Crystal record: Zr4Ti2NiRuSi8 (Cm)

Zr4Ti2NiRuSi8 was derived from Zr2TiNiSi4 (Pm; itself made from TiSi by substitution) by replacing 50% of the Ni by Ru in an ordered pattern.

Method
Structure relaxed by PBEsol in the program VASP. Relaxed separately: the machine-learned potential PET-OMat-S.

Computing times, on virtual CPUs of a shared server
Method | k-points | Work | Runs | Total CPU time
PBEsol (VASP) | 6×6×5 | 3 cells of 16 atoms, relaxed | 48 | 14 h
SCAN (VASP) | 6×6×5 | 3 cells of 16 atoms, fixed geometry | 11 | 4.7 h
PET-OMat-S | n/a | 3 cells of 16 atoms, relaxed, some with phonons and elastic constants | 160 | 1.3 min
This crystal was computed as one of a series. A total includes any relaxation, mostly from another method's geometry, and further runs for band edges, spin states, other properties or references, whose cells and meshes can differ.

The properties listed below are for a state with no moment on Ni. The density of states is a broadened average over interpolated bands, and can be 20% or more from the value at the Fermi level itself.

Structure
The crystal is monoclinic (Cm). Its primitive cell in extended XYZ format, in Å:
16
Lattice="-5.0694 3.7736 -0.2766 5.0694 3.7736 0.2766 4.6923 0 -6.2867" pbc="T T T"
Si 4.253 5.66 -2.802
Si 4.209 1.887 -2.806
Si 0.582 3.808 -3.645
Si 5.651 3.74 -3.368
Si 1.481 3.879 0.044
Si -3.589 3.668 -0.233
Si 2.722 5.66 -6.258
Si 2.937 1.887 -6.121
Ti 4.208 3.808 -1.055
Ti -0.861 3.739 -1.331
Ru 5.357 1.887 -5.148
Ni 5.996 5.66 -4.64
Zr 1.742 5.66 -1.958
Zr 1.698 1.887 -1.978
Zr 3.111 3.865 -4.359
Zr 8.18 3.683 -4.082

Properties
Property | PBEsol | PET-OMat-S
Formation energy (eV/atom) | −0.707 | −0.644
Volume per atom (Å³) | 15.64 | 16.06
Bulk modulus (GPa) | n/a | 137
Density of states within 0.4 eV of E_F (states/eV per atom) | 0.56 | n/a

It has no band gap in PBEsol.

Stability
At 0 K, PET-OMat-S finds no imaginary vibration in a supercell of 64 atoms.